Relaxed structures: GeS2

In GeS2, one Ge atom in 10 was replaced by Ti or Ru. All runs used one cell of 30 atoms, in which the atoms and the lattice relaxed.

GeS2 (I-42d), relaxed in r2SCAN+D3(BJ)-ATM:
{"group": "I-42d", "cell": {"a": 5.573, "c": 9.073}, "sites": [["Ge", "4a", 0, 0, 0], ["S", "8d", 0.2352, 0.25, 0.125]]}

Ti substituting for Ge in GeS2 (I-42d), 1 in 10, relaxed in HSE06:
{"group": "I-4", "cell": {"a": 12.822, "c": 9.094}, "sites": [["Ge", "2b", 0, 0, 0.5], ["Ge", "8g", 0.1004, 0.8003, 0.7504], ["Ge", "8g", 0.1025, 0.2974, 0.9957], ["S", "8g", 0.0379, 0.1445, 0.6245], ["S", "8g", 0.0428, 0.6619, 0.8739], ["S", "8g", 0.0595, 0.6399, 0.3773], ["S", "8g", 0.0616, 0.1548, 0.1225], ["S", "8g", 0.242, 0.7452, 0.6319], ["Ti", "2c", 0, 0.5, 0.25]]}

Ti substituting for Ge in GeS2 (I-42d), 1 in 10, relaxed in PBEsol:
{"group": "I-4", "cell": {"a": 12.476, "c": 9.084}, "sites": [["Ge", "2b", 0, 0, 0.5], ["Ge", "8g", 0.0999, 0.8001, 0.7502], ["Ge", "8g", 0.1025, 0.2977, 0.9971], ["S", "8g", 0.0447, 0.1474, 0.6249], ["S", "8g", 0.0458, 0.6556, 0.8749], ["S", "8g", 0.0555, 0.1517, 0.1231], ["S", "8g", 0.0566, 0.6467, 0.3748], ["S", "8g", 0.2477, 0.748, 0.6314], ["Ti", "2c", 0, 0.5, 0.25]]}

Ti substituting for Ge in GeS2 (I-42d), 1 in 10, relaxed in r2SCAN:
{"group": "I-4", "cell": {"a": 12.684, "c": 9.111}, "sites": [["Ge", "2b", 0, 0, 0.5], ["Ge", "8g", 0.1003, 0.8004, 0.7503], ["Ge", "8g", 0.1026, 0.2975, 0.9959], ["S", "8g", 0.0404, 0.1455, 0.6248], ["S", "8g", 0.0439, 0.6597, 0.874], ["S", "8g", 0.0583, 0.6427, 0.3777], ["S", "8g", 0.0592, 0.1538, 0.1228], ["S", "8g", 0.2443, 0.7465, 0.6318], ["Ti", "2c", 0, 0.5, 0.25]]}

Ti substituting for Ge in GeS2 (I-42d), 1 in 10, relaxed in r2SCAN+D3(BJ)-ATM:
{"group": "I-4", "cell": {"a": 12.431, "c": 9.174}, "sites": [["Ge", "2b", 0, 0, 0.5], ["Ge", "8g", 0.1001, 0.8004, 0.7502], ["Ge", "8g", 0.1026, 0.2977, 0.9965], ["S", "8g", 0.0438, 0.1469, 0.6251], ["S", "8g", 0.0454, 0.6566, 0.8743], ["S", "8g", 0.0562, 0.1523, 0.1231], ["S", "8g", 0.0566, 0.6462, 0.3772], ["S", "8g", 0.247, 0.7481, 0.631], ["Ti", "2c", 0, 0.5, 0.25]]}

Ru substituting for Ge in GeS2 (I-42d), 1 in 10, relaxed in HSE06:
{"group": "I-4", "cell": {"a": 12.783, "c": 9.075}, "sites": [["Ge", "2b", 0, 0, 0.5], ["Ge", "8g", 0.1002, 0.8005, 0.7505], ["Ge", "8g", 0.1013, 0.2986, 0.9974], ["Ru", "2c", 0, 0.5, 0.25], ["S", "8g", 0.0387, 0.1451, 0.624], ["S", "8g", 0.044, 0.6611, 0.874], ["S", "8g", 0.0582, 0.6377, 0.3708], ["S", "8g", 0.0606, 0.1545, 0.123], ["S", "8g", 0.2407, 0.7461, 0.6273]]}

Ru substituting for Ge in GeS2 (I-42d), 1 in 10, relaxed in PBEsol:
{"group": "I-4", "cell": {"a": 12.345, "c": 9.175}, "sites": [["Ge", "2b", 0, 0, 0.5], ["Ge", "8g", 0.1009, 0.8007, 0.7508], ["Ge", "8g", 0.1019, 0.2982, 0.9964], ["Ru", "2c", 0, 0.5, 0.25], ["S", "8g", 0.0449, 0.1493, 0.6232], ["S", "8g", 0.0478, 0.6545, 0.8743], ["S", "8g", 0.0532, 0.1512, 0.123], ["S", "8g", 0.0548, 0.6435, 0.3695], ["S", "8g", 0.2489, 0.75, 0.6287]]}

Ru substituting for Ge in GeS2 (I-42d), 1 in 10, relaxed in r2SCAN:
{"group": "I-4", "cell": {"a": 12.623, "c": 9.119}, "sites": [["Ge", "2b", 0, 0, 0.5], ["Ge", "8g", 0.1006, 0.8006, 0.7506], ["Ge", "8g", 0.1016, 0.2985, 0.9967], ["Ru", "2c", 0, 0.5, 0.25], ["S", "8g", 0.0408, 0.1465, 0.6238], ["S", "8g", 0.0454, 0.6588, 0.874], ["S", "8g", 0.0569, 0.6402, 0.3712], ["S", "8g", 0.0579, 0.1535, 0.1231], ["S", "8g", 0.2438, 0.7476, 0.6279]]}

Ru substituting for Ge in GeS2 (I-42d), 1 in 10, relaxed in r2SCAN+D3(BJ)-ATM:
{"group": "I-4", "cell": {"a": 12.346, "c": 9.214}, "sites": [["Ge", "2b", 0, 0, 0.5], ["Ge", "8g", 0.1006, 0.8006, 0.7507], ["Ge", "8g", 0.1017, 0.2985, 0.9967], ["Ru", "2c", 0, 0.5, 0.25], ["S", "8g", 0.044, 0.1483, 0.6238], ["S", "8g", 0.047, 0.6556, 0.8741], ["S", "8g", 0.0546, 0.152, 0.1233], ["S", "8g", 0.055, 0.6434, 0.3717], ["S", "8g", 0.2471, 0.7493, 0.6279]]}
